Computed properties of Ga2Al2P3Sb (R3m)

Ga2Al2P3Sb was built from Ga2Al2P3As (R3m; itself made from GaP by substitution) by replacing As by Sb.

We optimised the atoms and lattice with plane-wave r2SCAN in our DFT code, keeping the symmetry. We then ran the hybrid HSE06 (our DFT code) on the result.

Computing times, on virtual CPUs of a shared AMD EPYC server
Method | k-points | One run
r2SCAN (our DFT code) | 11×11×11 | 3.2 min on 1 CPU
SCAN (VASP) | 11×11×11 | not given
mBEEF (VASP) | 11×11×11 | not given
HSE06 (our DFT code) | 6×6×6 | 1.7 min on 4 CPUs
PBE0 (our DFT code) | 6×6×6 | 2 min on 4 CPUs
One run is the wall time to compute the 8-atom cell from scratch, at fixed geometry with those k-points, plus any analysis of its bands, orbitals and charges, which differs between methods.

Spin-orbit coupling is left out of the properties listed below, though the crystal holds Sb. The formation energy's elemental references include orthorhombic P. For the thermal conductivity, force constants were fitted to randomly displaced supercells, with k-meshes of their own, for the phonons' Boltzmann equation with three-phonon, four-phonon and isotope scattering. The crystal is perfect, ordered and at its 0 K volume, and conduction and scattering by electrons are left out. With r2SCAN or PBEsol, half of about 90 measured crystals came within a fifth and nine in ten within a factor of 2, not counting the softest and most anharmonic, for which no value is given. Where a gap was too narrow for Born charges, long-range dipole forces are left out, which in tests changed a value by up to about 10%. A random alloy can conduct several times less than an ordered one, and tens of times less if its masses differ widely. A learned potential lacks long-range dipole forces, and is typically 10 to 25% from DFT.

The crystal is trigonal (R3m). Its primitive cell in fractional coordinates:
a, b, c = 3.983, 3.983, 13.274 Å; α, β, γ = 90°, 98.63°, 60°
Al 0.9963 0.0019 0.9944
Al 0.0124 0.4938 0.5186
P 0.1172 0.9414 0.1758
P 0.1328 0.4336 0.6993
P 0.6255 0.6872 0.9383
Ga 0.4886 0.2557 0.2329
Ga 0.5044 0.7478 0.7567
Sb 0.6228 0.1886 0.4342

Property | r2SCAN | HSE06
Band gap (eV) | 0.23 | 0.60
Formation energy (eV/atom) | −0.453 | n/a
Volume per atom (Å³) | 22.45 | n/a
Mean lattice thermal conductivity at 300 K (W/(m K)) | 23.2 | n/a

The r2SCAN gap is so narrow that the bands may be crossed or inverted. PBE0 typically makes a semiconductor's gap 0.5 eV too wide. The hybrid PBE0 in our DFT code disagrees on the band gap, giving 1.22 eV. The machine-learned potential PET-OMat-S disagrees on the mean lattice thermal conductivity at 300 K, giving 14.8 W/(m K).

At 0 K, r2SCAN finds no imaginary vibration at the zone centre.